Crystal record: CaMg2NiSe4 (Fmmm)

This crystal was built from CaMg2MnSe4 (I4/mmm) by replacing Mn by Ni.

Method
Structure relaxed by HSE06 in the program VASP. Relaxed separately: r2SCAN (VASP) and the machine-learned potential MACE-MPA-0.

Computing times, on virtual CPUs of a shared Intel Xeon server
Method | k-points | One run
HSE06 (VASP) | 2×2×2 | not given
r2SCAN (VASP) | 5×5×4 | not given
MACE-MPA-0 | n/a | under 1 s on 1 CPU
PBEsol+DMFT (w2dynamics) | 6×6×6 | 8.1 min on 8 CPUs
One run is the wall time to compute the 16-atom cell from scratch, at fixed geometry with those k-points, plus any analysis of its bands, orbitals and charges, which differs between methods. Semilocal runs correct the energies, forces and stresses of HSE06 (VASP) for a coarse k-mesh, and a single run's time leaves them out. DMFT's k-points and times are for primitive cells, which can have fewer atoms, and one run covers its bands and all the iterations of its loop.

To within 0.02 Å, the relaxed crystal has the higher symmetry I4/mmm. A machine-learned potential finds that this structure, once disturbed, distorts and gains at least 40 meV per atom. In a test of crystals so near a higher symmetry, about one in twenty had stopped over 1 meV per atom short of its minimum. The HSE06 k-mesh is coarse, which can put its gap about 0.1 eV off. Bulk CaMg2NiSe4 was computed with one antiparallel order, which can lower its symmetry. At its relaxed geometry under PBEsol, the parallel order ends about 40 meV per magnetic atom higher, and no other order was tried. That test may not hold for HSE06, which finds much larger moments.

Properties
Band gap (eV): HSE06 gives 2.24, r2SCAN gives 1.17
Formation energy (eV/atom): HSE06 gives −1.347, r2SCAN gives −1.304, MACE-MPA-0 gives −1.046
Volume per atom (Å³): HSE06 gives 21.06, r2SCAN gives 20.99, MACE-MPA-0 gives 21.06
Bulk modulus (GPa): MACE-MPA-0 gives 59

In HSE06 the gap is indirect; the valence edge is mainly Se p; the conduction edge is mainly Ni d. PBEsol in the program VASP disagrees on the band gap, giving 0.13 eV. Dynamical mean-field theory (PBEsol+DMFT in w2dynamics; U = 8.5 eV and J = 0.93 eV on Ni d; a static U of 3 eV on Se p) describes the paramagnet at 600 K. Such results depend on U and J, and some true Mott insulators stay metals. The paramagnet is a Fermi liquid. It has a mass enhancement of 1.9 and no large unscreened d moment.

Stability
At 0 K, MACE-MPA-0 finds it unstable, with imaginary vibration at the zone centre (down to 101i cm⁻¹).

Structure
data_CaMg2NiSe4
_symmetry_space_group_name_H-M 'Fmmm'
_symmetry_Int_Tables_number 69
_cell_length_a 7.891
_cell_length_b 7.894
_cell_length_c 10.818
_cell_angle_alpha 90
_cell_angle_beta 90
_cell_angle_gamma 90
loop_
_atom_site_label
_atom_site_fract_x
_atom_site_fract_y
_atom_site_fract_z
Mg1 0.25 0.25 0.25
Ca1 0 0 0
Ni1 0 0 0.5
Se1 0.25 0.25 0
Se2 0 0 0.2709